Relaxed structures: GeSi2N4

One point defect at a time was put into GeSi2N4: N vacancy (site 2 of 8); N vacancy (site 4 of 8). The perfect cell has 28 atoms. Its lattice was held, and the atoms relaxed.

A neutral N vacancy (site 2 of 8) in GeSi2N4 (Pm), 28-atom cell, spin-polarized, relaxed in LDA (GPAW):
27
Lattice="-5.9132 0 0 0 -3.9245 6.7043 2.9566 3.8148 6.7009" pbc="T T T"
N -2.982 0.936 2.322
N 0.025 0.936 2.322
Si -4.435 0.046 2.749
Si -1.478 0.15 2.75
N -1.478 0.014 4.491
N -2.967 -2.297 4.584
N 0.01 -2.297 4.584
Si -4.435 -1.366 4.965
Si -1.478 -1.599 5.115
Si 1.478 1.278 5.604
Si -1.478 1.36 5.587
N -2.948 1.318 6.523
N -0.009 1.318 6.523
N -1.478 -1.61 6.834
N -4.435 -1.526 6.751
Ge -2.981 -1.533 7.848
Ge 0.024 -1.533 7.848
Si -2.966 1.53 8.249
Si 0.009 1.53 8.249
N -1.478 2.362 8.579
N 1.478 2.395 8.683
N -2.963 -0.053 8.929
N 0.007 -0.053 8.929
Ge -2.956 -0.26 10.748
Ge -0.001 -0.26 10.748
N 1.478 -1.172 11.344
N -1.478 -1.126 11.345

A neutral N vacancy (site 4 of 8) in GeSi2N4 (Pm), 28-atom cell, spin-polarized, relaxed in LDA (GPAW):
27
Lattice="-5.9132 0 0 0 -3.9245 6.7043 2.9566 3.8148 6.7009" pbc="T T T"
N -2.937 0.953 2.24
N -0.02 0.953 2.24
Si -1.478 0.055 2.68
Si -4.435 0.186 2.741
N -1.478 -0.051 4.437
N -4.435 -0.015 4.468
N -2.955 -2.413 4.656
N -0.002 -2.413 4.656
Si -4.435 -1.618 5.095
Si -1.478 -1.633 5.11
Si -1.478 1.302 5.561
Si 1.478 1.312 5.58
N -2.96 1.35 6.527
N 0.003 1.35 6.527
N -4.435 -1.512 6.808
N -1.478 -1.495 6.814
Ge -2.957 -1.475 7.849
Ge 0 -1.475 7.849
Si -2.955 1.635 8.285
Si -0.002 1.635 8.285
N -1.478 2.431 8.715
N -2.965 0.009 8.924
N 0.009 0.009 8.924
Ge -2.955 -0.319 10.719
Ge -0.001 -0.319 10.719
N -1.478 -1.197 11.289
N 1.478 -1.201 11.281
